Relaxed structures: SrZrB4C4

In SrZrB4C4, one Sr atom in 4 was replaced by Y or Ba. All runs used one cell of 40 atoms, in which the atoms and the lattice relaxed.

Y substituting for Sr in SrZrB4C4 (P4/m), 1 in 4, relaxed in PBEsol (VASP):
{"group": "I4/m", "cell": {"a": 7.546, "c": 13.83}, "sites": [["B", "16i", 0.1125, 0.7467, 0.1213], ["B", "16i", 0.1148, 0.7465, 0.3756], ["C", "16i", 0.0871, 0.2571, 0.3749], ["C", "16i", 0.0885, 0.2527, 0.1201], ["Sr", "2b", 0, 0, 0.5], ["Sr", "4e", 0, 0, 0.2496], ["Y", "2a", 0, 0, 0], ["Zr", "4c", 0, 0.5, 0], ["Zr", "4d", 0, 0.5, 0.25]]}

Ba substituting for Sr in SrZrB4C4 (P4/m), 1 in 4, relaxed in PBEsol (VASP):
{"group": "I4/m", "cell": {"a": 7.578, "c": 14.175}, "sites": [["B", "16i", 0.1122, 0.7463, 0.3748], ["B", "16i", 0.1136, 0.7449, 0.1294], ["Ba", "2a", 0, 0, 0], ["C", "16i", 0.0882, 0.2578, 0.13], ["C", "16i", 0.0886, 0.2548, 0.3754], ["Sr", "2b", 0, 0, 0.5], ["Sr", "4e", 0, 0, 0.2515], ["Zr", "4c", 0, 0.5, 0], ["Zr", "4d", 0, 0.5, 0.25]]}
